PbHgZnS3 (P3m1)

This crystal was derived from CdHgZnS3 (P3m1; itself made from CdS by substitution) by replacing Cd by Pb.

Method
The geometry is from PBEsol (VASP, 450 eV cutoff) under symmetry constraints. Single-point runs followed with the hybrid PBE0@PBE (GPAW) and GLLB-SC (GPAW). Values from the machine-learned potential MACE-MPA-0 follow a separate relaxation.

Computing times, on virtual CPUs of a shared server
Method | k-points | One run
PBEsol (VASP) | 7×7×3 | not given
GLLB-SC (GPAW) | 7×7×3 | 42 s on 2 CPUs
PBE0@PBE (GPAW) | 4×4×2 | 88 s on 2 CPUs
MACE-MPA-0 | n/a | under 1 s on 1 CPU
One run is the wall time to compute the 6-atom cell from scratch, at fixed geometry with those k-points, plus any analysis of its bands, orbitals and charges, which differs between methods.

A machine-learned potential finds that this structure, once disturbed, distorts and gains at least 41 meV per atom. Spin-orbit coupling is left out of the properties listed below, though the crystal holds Hg and Pb. The formation energy's elemental references include the S8 molecule.

Structure
The crystal is trigonal, P3m1 (No. 156), with a = 4.013 Å, c = 10.997 Å. Its sites are S 1a (0, 0, 0.8006), 1c (2/3, 1/3, 0.3918), 1b (1/3, 2/3, 0.0681); Zn 1a (0, 0, 0.0170); Pb 1c (2/3, 1/3, 0.6683); Hg 1b (1/3, 2/3, 0.3040). Zn has 4 S at 2.38 Å; Hg has 4 S at 2.51 to 2.59 Å; Pb has 4 S at 2.74 to 3.04 Å.

Stability
At 0 K, MACE-MPA-0 finds it unstable against strain.

Properties
Band gap (eV): PBEsol gives 0.69, PBE0@PBE gives 2.27, GLLB-SC gives 1.89
Formation energy (eV/atom): PBEsol gives −0.371, MACE-MPA-0 gives −0.380
Volume per atom (Å³): PBEsol gives 25.57, MACE-MPA-0 gives 26.99
Harmonic-mean electron mass (m_e): GLLB-SC gives 0.226
Harmonic-mean hole mass (m_e): PBEsol gives 0.42, GLLB-SC gives 0.54

In PBEsol the gap is nearly direct; the valence edge is mainly S p.